Computed properties of Ni2Nb4S8TeSe3 (P1)

This crystal was derived from NiNb2S4Se2 (C2/m) by replacing 25% of the Se by Te in an ordered pattern.

The geometry is from r2SCAN+D3(BJ) (our DFT code, 500 eV cutoff). Values from rVV10 (our DFT code) follow a separate relaxation.

Computing times, on virtual CPUs of a shared AMD EPYC server
Method | k-points | One run
r2SCAN+D3(BJ) (our DFT code) | 6×5×4 | 3.9 min on 2 CPUs
r2SCAN+D3(BJ) (GPAW) | 6×5×4 | not given
rVV10 (our DFT code) | 6×5×4 | 2.8 min on 2 CPUs
r2SCAN (our DFT code) | 6×5×4 | 2 min on 2 CPUs
HISS+SOC (our DFT code) | 6×5×4 | 19 min on 16 CPUs
One run is the wall time to compute the 18-atom cell from scratch, at fixed geometry with those k-points, plus any analysis of its bands, orbitals and charges, which differs between methods.

The properties listed below are for a state with no moment on Ni. The formation energy's elemental references include the S8 molecule.

The crystal is triclinic (P1). Its primitive cell in POSCAR format:
Ni2Nb4S8TeSe3
1.0
2.7019 1.654 5.5242
-0.0015 6.6433 -0.0076
-7.1617 -1.6656 5.4854
S Ni Te Se Nb
8 2 1 3 4
Direct
0.7239 0.0406 0.8863
0.7163 0.5407 0.8803
0.2836 0.9584 0.1155
0.2706 0.4608 0.1131
0.7925 0.9388 0.5477
0.7918 0.4378 0.5464
0.2178 0.059 0.4549
0.2143 0.5607 0.4535
0.002 0.0007 0.0021
0.9971 0.4987 0.9931
0.7289 0.6252 0.2372
0.7648 0.118 0.2374
0.2412 0.3806 0.7602
0.2392 0.8829 0.7678
0.071 0.8073 0.2907
0.0737 0.302 0.2915
0.9361 0.1944 0.7116
0.9351 0.6935 0.711

Property | Method and value
Formation energy (eV/atom) | r2SCAN+D3(BJ) gives −0.932, rVV10 gives −0.820
Volume per atom (Å³) | r2SCAN+D3(BJ) gives 20.08, rVV10 gives 20.83
Bulk modulus (GPa) | rVV10 gives 41
Shear modulus (GPa) | rVV10 gives 20

It has no band gap in r2SCAN+D3(BJ). It has none in HISS+SOC either.

At 0 K, rVV10 finds no imaginary vibration at the zone centre.